Relaxed structures: WTeMo2O12

Biaxial strain was applied to WTeMo2O12 in the (001) plane. Positive strain is tensile. Indices refer to the conventional cell of the ordered crystal (Cm). The atoms and the rest of the lattice relaxed, so that the only stress is the imposed one.

WTeMo2O12 (Cm), -0.5% biaxial strain in the (001) plane, relaxed in PBEsol (VASP):
{"group": "Cm", "cell": {"a": 10.641, "b": 10.637, "c": 3.878, "beta": 90.04}, "sites": [["Mo", "4b", 0.4944, 0.2604, 0.0609], ["O", "2a", 0.2486, 0.5, 0.4751], ["O", "2a", 0.254, 0, 0.5001], ["O", "4b", 0.0002, 0.2456, 0.5049], ["O", "4b", 0.1249, 0.3717, 0.9855], ["O", "4b", 0.128, 0.126, 0.9984], ["O", "4b", 0.3763, 0.3781, 0.9974], ["O", "4b", 0.3803, 0.1266, 0.9987], ["Te", "2a", 0.2547, 0, 0.9992], ["W", "2a", 0.2346, 0.5, 0.9341]]}

WTeMo2O12 (Cm), -1% biaxial strain in the (001) plane, relaxed in PBEsol (VASP):
{"group": "Cm", "cell": {"a": 10.587, "b": 10.583, "c": 3.889, "beta": 90.04}, "sites": [["Mo", "4b", 0.0052, 0.2398, 0.9357], ["O", "2a", 0.2458, 0.5, 0.4999], ["O", "2a", 0.2524, 0, 0.5274], ["O", "4b", 0.0002, 0.245, 0.4937], ["O", "4b", 0.1195, 0.3734, 0.0011], ["O", "4b", 0.124, 0.1216, 0.003], ["O", "4b", 0.3718, 0.374, 0.0016], ["O", "4b", 0.3754, 0.1287, 0.0152], ["Te", "2a", 0.2451, 0.5, 0.0011], ["W", "2a", 0.2647, 0, 0.071]]}

WTeMo2O12 (Cm), -1.5% biaxial strain in the (001) plane, relaxed in PBEsol (VASP):
{"group": "Cm", "cell": {"a": 10.534, "b": 10.53, "c": 3.901, "beta": 90.04}, "sites": [["Mo", "4b", 0.0049, 0.24, 0.9321], ["O", "2a", 0.2455, 0.5, 0.5001], ["O", "2a", 0.2534, 0, 0.5299], ["O", "4b", 0.0005, 0.2444, 0.4921], ["O", "4b", 0.1192, 0.3734, 0.001], ["O", "4b", 0.1242, 0.1213, 0.0034], ["O", "4b", 0.3716, 0.3739, 0.0016], ["O", "4b", 0.3756, 0.1292, 0.0158], ["Te", "2a", 0.2449, 0.5, 0.0018], ["W", "2a", 0.2643, 0, 0.0761]]}

WTeMo2O12 (Cm), -1.5% biaxial strain in the (001) plane, other dimensions held, relaxed in PBEsol (VASP):
{"group": "Cm", "cell": {"a": 10.534, "b": 10.53, "c": 3.866, "beta": 90.04}, "sites": [["Mo", "4b", 0.005, 0.2398, 0.9347], ["O", "2a", 0.2455, 0.5, 0.4997], ["O", "2a", 0.2526, 0, 0.5319], ["O", "4b", 0.0002, 0.2448, 0.4903], ["O", "4b", 0.1194, 0.3733, 0.0003], ["O", "4b", 0.1242, 0.1213, 0.0043], ["O", "4b", 0.3716, 0.3741, 0.0009], ["O", "4b", 0.3757, 0.1292, 0.0165], ["Te", "2a", 0.2449, 0.5, 0.0009], ["W", "2a", 0.2646, 0, 0.0733]]}
